Crystal record: SrAg2P2 (I4/mmm)

SrAg2P2 was built from SrPd2P2 (I4/mmm) by replacing Pd by Ag.

How was it computed?
Structure relaxed by r2SCAN in our DFT code. Relaxed separately: PBEsol (our DFT code).

Computing times, on virtual CPUs of a shared AMD EPYC server
Method | k-points | One run
r2SCAN (our DFT code) | 10×10×10 | 52 s on 1 CPU
PBEsol (our DFT code) | 10×10×10 | 35 s on 1 CPU
LAK (VASP) | 10×10×10 | not given
HSE06 (our DFT code) | 8×8×8 | 43 s on 6 CPUs
HISS (our DFT code) | 8×8×8 | 41 s on 6 CPUs
One run is the wall time to compute the 5-atom cell from scratch, at fixed geometry with those k-points, plus any analysis of its bands, orbitals and charges, which differs between methods.

The formation energy's elemental references include orthorhombic P. The plasma energy is the unscreened one, from the bands' slopes on the Fermi surface, which was sampled on a fine grid of its own, and not on the k-mesh. It is not the plasmon's energy, which is shifted by transitions between bands. Among metals that have been measured, Drude fits to optical data mostly come within 10% of such values for simple and noble metals. They are up to about 40% lower for transition metals and their compounds, and lower still for strongly correlated ones. The mean over directions is a root mean square. The product ρλ of resistivity and mean free path follows from the Fermi surface alone, which was sampled on a fine grid of its own, and not on the k-mesh. It assumes one mean free path λ for all electrons, and gives neither ρ nor λ by itself. The smaller it is, the less resistivity a thin film's or wire's surfaces add. As a guide to real films it is rough: among metals that have been measured, fits to resistivity against thickness match it for some, and are larger for most, at times tenfold. The mean over directions is a harmonic one, and can be far from the value in any one direction: here the values in the basal plane and along c differ by a factor of up to 2.6.

Where are the atoms?
data_SrAg2P2
_symmetry_space_group_name_H-M 'I4/mmm'
_symmetry_Int_Tables_number 139
_cell_length_a 4.323
_cell_length_b 4.323
_cell_length_c 10.771
_cell_angle_alpha 90
_cell_angle_beta 90
_cell_angle_gamma 90
loop_
_atom_site_label
_atom_site_fract_x
_atom_site_fract_y
_atom_site_fract_z
P1 0 0 0.3939
Sr1 0 0 0
Ag1 0 0.5 0.25

What does the calculation predict?
Property | Method and value
Formation energy (eV/atom) | r2SCAN gives −0.513, PBEsol gives −0.483
Volume per atom (Å³) | r2SCAN gives 20.13, PBEsol gives 19.32
Drude plasma energy (mean over directions), in eV | r2SCAN gives 2.56, PBEsol gives 3.31
Resistivity times mean free path, ρλ (mean over directions), in 10⁻¹⁶ Ω m² | r2SCAN gives 34.7, PBEsol gives 20.3

It has no band gap in r2SCAN. It has none in HSE06 or HISS either.

What is known of its stability?
At 0 K, PBEsol finds it unstable against strain.